Relaxed structures: HfZrMo2Si2

One point defect at a time was put into HfZrMo2Si2: Hf-on-Zr antisite; Hf vacancy; O interstitial. The perfect cell has 24 atoms. Its lattice was held, and the atoms relaxed.

HfZrMo2Si2 (Pmc21), relaxed in PBEsol (Quantum ESPRESSO):
{"group": "Pmc2_1", "cell": {"a": 3.475, "b": 8.15, "c": 6.916}, "sites": [["Hf", "2b", 0.5, 0.4176, 0.9561], ["Mo", "2a", 0, 0.3131, 0.632], ["Mo", "2b", 0.5, 0.1892, 0.3688], ["Si", "2a", 0, 0.3879, 0.256], ["Si", "2b", 0.5, 0.1129, 0.7436], ["Zr", "2a", 0, 0.0831, 0.0436]]}

A neutral Hf-on-Zr antisite in HfZrMo2Si2 (Pmc21), 24-atom cell, relaxed in r2SCAN (VASP):
24
Lattice="-7.0115 0 0 3.5057 0 6.9551 0 8.1972 0" pbc="T T T"
Zr -3.506 7.52 0.308
Zr 0 7.518 0.301
Mo -3.506 2.564 0.926
Mo 0 2.567 0.927
Si -5.266 0.934 1.698
Si -1.746 0.934 1.698
Si -3.506 5.02 1.785
Si 0 5.018 1.781
Mo -5.264 6.647 2.558
Mo -1.748 6.647 2.558
Hf -5.26 3.426 3.172
Hf -1.752 3.426 3.172
Zr -3.506 0.68 3.782
Hf 0 0.681 3.787
Mo -3.506 5.632 4.404
Mo 0 5.631 4.403
Si -1.747 7.268 5.165
Si 1.747 7.268 5.165
Si -3.506 3.177 5.262
Si 0 3.176 5.256
Mo -1.747 1.551 6.029
Mo 1.747 1.551 6.029
Hf -1.752 4.766 6.648
Hf 1.752 4.766 6.648

A neutral Hf-on-Zr antisite in HfZrMo2Si2 (Pmc21), 24-atom cell, relaxed in PBEsol (Quantum ESPRESSO):
24
Lattice="-6.9501 0 0 3.4751 0 6.9163 0 8.1497 0" pbc="T T T"
Zr -3.475 7.475 0.304
Zr 0 7.473 0.299
Mo -3.475 2.55 0.915
Mo 0 2.551 0.916
Si -5.217 0.92 1.687
Si -1.733 0.92 1.687
Si -3.475 4.99 1.774
Si 0 4.988 1.77
Mo -5.217 6.611 2.55
Mo -1.733 6.611 2.55
Hf -5.213 3.401 3.154
Hf -1.737 3.401 3.154
Zr -3.475 0.677 3.76
Hf 0 0.679 3.764
Mo -3.475 5.599 4.373
Mo 0 5.599 4.372
Si -1.734 7.231 5.14
Si 1.734 7.231 5.14
Si -3.475 3.16 5.232
Si 0 3.161 5.227
Mo -1.732 1.539 6.002
Mo 1.732 1.539 6.002
Hf -1.737 4.745 6.612
Hf 1.737 4.745 6.612

A neutral Hf vacancy in HfZrMo2Si2 (Pmc21), 24-atom cell, relaxed in r2SCAN (VASP):
23
Lattice="-7.0115 0 0 3.5057 0 6.9551 0 8.1972 0" pbc="T T T"
Zr -3.488 7.5 0.299
Zr -0.018 7.5 0.299
Mo -3.505 2.551 0.911
Mo -0.001 2.551 0.911
Si -5.259 0.928 1.682
Si -1.753 0.941 1.704
Si -3.395 5.004 1.72
Si -0.11 5.004 1.72
Mo -5.259 6.596 2.536
Mo -1.753 6.654 2.616
Hf -1.753 3.391 3.233
Hf -5.259 3.46 3.153
Zr -3.507 0.697 3.784
Zr 0.001 0.697 3.784
Mo -3.506 5.634 4.366
Mo 0 5.634 4.366
Si 1.753 7.242 5.129
Si -1.753 7.247 5.197
Si -3.595 3.249 5.331
Si 0.089 3.249 5.331
Mo -1.753 1.571 6.016
Mo 1.753 1.535 6.065
Hf -1.753 4.762 6.659

A neutral Hf vacancy in HfZrMo2Si2 (Pmc21), 24-atom cell, relaxed in PBEsol (Quantum ESPRESSO):
23
Lattice="-6.9501 0 0 3.4751 0 6.9163 0 8.1497 0" pbc="T T T"
Zr -3.458 7.455 0.299
Zr -0.017 7.455 0.299
Mo -3.471 2.535 0.902
Mo -0.005 2.535 0.902
Si -5.213 0.913 1.674
Si -1.738 0.926 1.7
Si -3.351 4.975 1.696
Si -0.124 4.975 1.696
Mo -5.213 6.555 2.525
Mo -1.738 6.623 2.608
Hf -5.213 3.437 3.123
Hf -1.738 3.366 3.223
Zr -3.478 0.694 3.767
Zr 0.003 0.694 3.767
Mo -3.479 5.602 4.338
Mo 0.004 5.602 4.338
Si 1.738 7.206 5.108
Si -1.738 7.216 5.169
Si -3.579 3.236 5.303
Si 0.103 3.236 5.303
Mo 1.738 1.514 6.036
Mo -1.738 1.563 5.984
Hf -1.738 4.739 6.621

A neutral O interstitial in HfZrMo2Si2 (Pmc21), 24-atom cell, relaxed in r2SCAN (VASP):
25
Lattice="-7.0115 0 0 3.5057 0 6.9551 0 8.1972 0" pbc="T T T"
Zr 0.045 7.4 0.239
Zr -3.461 7.446 0.271
Mo 0.045 2.449 0.915
Mo -3.461 2.466 0.92
Si -5.226 0.83 1.654
Si -1.696 0.83 1.654
Si 0.045 4.91 1.794
Si -3.461 4.869 1.947
Mo -5.212 6.538 2.495
Mo -1.71 6.538 2.495
Hf -5.234 3.303 3.17
Hf -1.687 3.303 3.17
Zr -3.461 0.592 3.699
Zr 0.045 0.57 3.736
Mo 0.045 5.518 4.359
Mo -3.461 5.501 4.47
Si -1.759 7.22 5.034
Si 1.849 7.22 5.034
Si -3.461 3.035 5.237
Si 0.045 2.971 5.215
Mo -1.72 1.421 6.015
Mo 1.81 1.421 6.015
O 0.045 5.556 6.427
Hf -1.742 4.6 6.686
Hf 1.832 4.6 6.686

A neutral O interstitial in HfZrMo2Si2 (Pmc21), 24-atom cell, relaxed in PBEsol (Quantum ESPRESSO):
25
Lattice="-6.9501 0 0 3.4751 0 6.9163 0 8.1497 0" pbc="T T T"
Zr 0.045 7.355 0.241
Zr -3.431 7.414 0.267
Mo -3.431 2.449 0.91
Mo 0.045 2.435 0.907
Si -5.181 0.817 1.649
Si -1.68 0.817 1.649
Si 0.045 4.883 1.788
Si -3.431 4.841 1.913
Mo -5.162 6.503 2.489
Mo -1.699 6.503 2.489
Hf -5.187 3.279 3.148
Hf -1.674 3.279 3.148
Zr -3.431 0.588 3.679
Zr 0.045 0.566 3.717
Mo 0.045 5.485 4.341
Mo -3.431 5.468 4.433
Si -1.743 7.18 5.014
Si 1.832 7.18 5.014
Si -3.431 3.013 5.2
Si 0.045 2.962 5.187
Mo -1.706 1.41 5.988
Mo 1.795 1.41 5.988
O 0.045 5.534 6.393
Hf -1.738 4.574 6.644
Hf 1.827 4.574 6.644
